Relaxed structures: LaYAuZn

In LaYAuZn, every Au atom was replaced by Cu or Cd. Each began in the structure of LaYAuZn, and the atoms and the lattice relaxed within its symmetry.

LaYAuZn (P4mm), relaxed in N12 (VASP):
{"group": "P4mm", "cell": {"a": 3.644, "c": 7.272}, "sites": [["Au", "1b", 0.5, 0.5, 0.7184], ["La", "1a", 0, 0, 0.9994], ["Y", "1a", 0, 0, 0.4965], ["Zn", "1b", 0.5, 0.5, 0.2719]]}

LaYAuZn (P4mm), relaxed in WC (Quantum ESPRESSO):
{"group": "P4mm", "cell": {"a": 3.615, "c": 7.258}, "sites": [["Au", "1b", 0.5, 0.5, 0.7169], ["La", "1a", 0, 0, 0.0002], ["Y", "1a", 0, 0, 0.4975], ["Zn", "1b", 0.5, 0.5, 0.2716]]}

LaYAuZn (P4mm), relaxed in LAK (VASP):
{"group": "P4mm", "cell": {"a": 3.731, "c": 7.499}, "sites": [["Au", "1b", 0.5, 0.5, 0.7156], ["La", "1a", 0, 0, 0.0008], ["Y", "1a", 0, 0, 0.4973], ["Zn", "1b", 0.5, 0.5, 0.2725]]}

LaYAuZn (P4mm), relaxed in HSE06 (our DFT code):
{"group": "P4mm", "cell": {"a": 3.688, "c": 7.355}, "sites": [["Au", "1b", 0.5, 0.5, 0.7156], ["La", "1a", 0, 0, 0.9972], ["Y", "1a", 0, 0, 0.4997], ["Zn", "1b", 0.5, 0.5, 0.2737]]}

LaYCuZn (P4mm), relaxed in PBEsol (our DFT code):
{"group": "P4mm", "cell": {"a": 3.53, "c": 7.197}, "sites": [["Cu", "1b", 0.5, 0.5, 0.7168], ["La", "1a", 0, 0, 0.9917], ["Y", "1a", 0, 0, 0.5064], ["Zn", "1b", 0.5, 0.5, 0.2713]]}

LaYCuZn (P4mm), relaxed in N12 (VASP):
{"group": "P4mm", "cell": {"a": 3.571, "c": 7.229}, "sites": [["Cu", "1b", 0.5, 0.5, 0.7183], ["La", "1a", 0, 0, 0.9923], ["Y", "1a", 0, 0, 0.5049], ["Zn", "1b", 0.5, 0.5, 0.2707]]}

LaYCuZn (P4mm), relaxed in WC (Quantum ESPRESSO):
{"group": "P4mm", "cell": {"a": 3.528, "c": 7.202}, "sites": [["Cu", "1b", 0.5, 0.5, 0.716], ["La", "1a", 0, 0, 0.9915], ["Y", "1a", 0, 0, 0.5068], ["Zn", "1b", 0.5, 0.5, 0.2719]]}

LaYCuZn (P4mm), relaxed in LAK (VASP):
{"group": "P4mm", "cell": {"a": 3.661, "c": 7.462}, "sites": [["Cu", "1b", 0.5, 0.5, 0.7131], ["La", "1a", 0, 0, 0.9916], ["Y", "1a", 0, 0, 0.5064], ["Zn", "1b", 0.5, 0.5, 0.275]]}

LaYCuZn (P4mm), relaxed in HSE06 (our DFT code):
{"group": "P4mm", "cell": {"a": 3.613, "c": 7.372}, "sites": [["Cu", "1b", 0.5, 0.5, 0.7169], ["La", "1a", 0, 0, 0.9931], ["Y", "1a", 0, 0, 0.5058], ["Zn", "1b", 0.5, 0.5, 0.2704]]}

LaYCdZn (P4mm), relaxed in PBEsol (our DFT code):
{"group": "P4mm", "cell": {"a": 3.626, "c": 7.612}, "sites": [["Cd", "1b", 0.5, 0.5, 0.7236], ["La", "1a", 0, 0, 0.015], ["Y", "1a", 0, 0, 0.4772], ["Zn", "1b", 0.5, 0.5, 0.2704]]}

LaYCdZn (P4mm), relaxed in N12 (VASP):
{"group": "P4mm", "cell": {"a": 3.661, "c": 7.664}, "sites": [["Cd", "1b", 0.5, 0.5, 0.723], ["La", "1a", 0, 0, 0.0132], ["Y", "1a", 0, 0, 0.478], ["Zn", "1b", 0.5, 0.5, 0.272]]}

LaYCdZn (P4mm), relaxed in WC (Quantum ESPRESSO):
{"group": "P4mm", "cell": {"a": 3.626, "c": 7.625}, "sites": [["Cd", "1b", 0.5, 0.5, 0.7232], ["La", "1a", 0, 0, 0.0145], ["Y", "1a", 0, 0, 0.4777], ["Zn", "1b", 0.5, 0.5, 0.2708]]}

LaYCdZn (P4mm), relaxed in LAK (VASP):
{"group": "P4mm", "cell": {"a": 3.787, "c": 7.821}, "sites": [["Cd", "1b", 0.5, 0.5, 0.7209], ["La", "1a", 0, 0, 0.0143], ["Y", "1a", 0, 0, 0.477], ["Zn", "1b", 0.5, 0.5, 0.274]]}

LaYCdZn (P4mm), relaxed in HSE06 (our DFT code):
{"group": "P4mm", "cell": {"a": 3.695, "c": 7.827}, "sites": [["Cd", "1b", 0.5, 0.5, 0.7233], ["La", "1a", 0, 0, 0.0143], ["Y", "1a", 0, 0, 0.4775], ["Zn", "1b", 0.5, 0.5, 0.2711]]}

LaYCuZn (P4mm), held on the lattice of LaYAuZn, relaxed in r2SCAN (our DFT code):
{"group": "P4mm", "cell": {"a": 3.66, "c": 7.347}, "sites": [["Cu", "1b", 0.5, 0.5, 0.7126], ["La", "1a", 0, 0, 0.992], ["Y", "1a", 0, 0, 0.5066], ["Zn", "1b", 0.5, 0.5, 0.2751]]}

LaYCuZn (P4mm), held on the lattice of LaYAuZn, relaxed in PBEsol (our DFT code):
{"group": "P4mm", "cell": {"a": 3.615, "c": 7.24}, "sites": [["Cu", "1b", 0.5, 0.5, 0.7146], ["La", "1a", 0, 0, 0.9925], ["Y", "1a", 0, 0, 0.5064], ["Zn", "1b", 0.5, 0.5, 0.2727]]}

LaYCuZn (P4mm), held on the lattice of LaYAuZn, relaxed in N12 (VASP):
{"group": "P4mm", "cell": {"a": 3.643, "c": 7.272}, "sites": [["Cu", "1b", 0.5, 0.5, 0.7169], ["La", "1a", 0, 0, 0.9927], ["Y", "1a", 0, 0, 0.5047], ["Zn", "1b", 0.5, 0.5, 0.2718]]}

LaYCuZn (P4mm), held on the lattice of LaYAuZn, relaxed in WC (Quantum ESPRESSO):
{"group": "P4mm", "cell": {"a": 3.615, "c": 7.257}, "sites": [["Cu", "1b", 0.5, 0.5, 0.7134], ["La", "1a", 0, 0, 0.9923], ["Y", "1a", 0, 0, 0.5071], ["Zn", "1b", 0.5, 0.5, 0.2734]]}

LaYCuZn (P4mm), held on the lattice of LaYAuZn, relaxed in LAK (VASP):
{"group": "P4mm", "cell": {"a": 3.732, "c": 7.499}, "sites": [["Cu", "1b", 0.5, 0.5, 0.7139], ["La", "1a", 0, 0, 0.9925], ["Y", "1a", 0, 0, 0.5061], ["Zn", "1b", 0.5, 0.5, 0.2737]]}

LaYCuZn (P4mm), held on the lattice of LaYAuZn, relaxed in HSE06 (our DFT code):
{"group": "P4mm", "cell": {"a": 3.687, "c": 7.357}, "sites": [["Cu", "1b", 0.5, 0.5, 0.7168], ["La", "1a", 0, 0, 0.9934], ["Y", "1a", 0, 0, 0.5058], ["Zn", "1b", 0.5, 0.5, 0.2703]]}
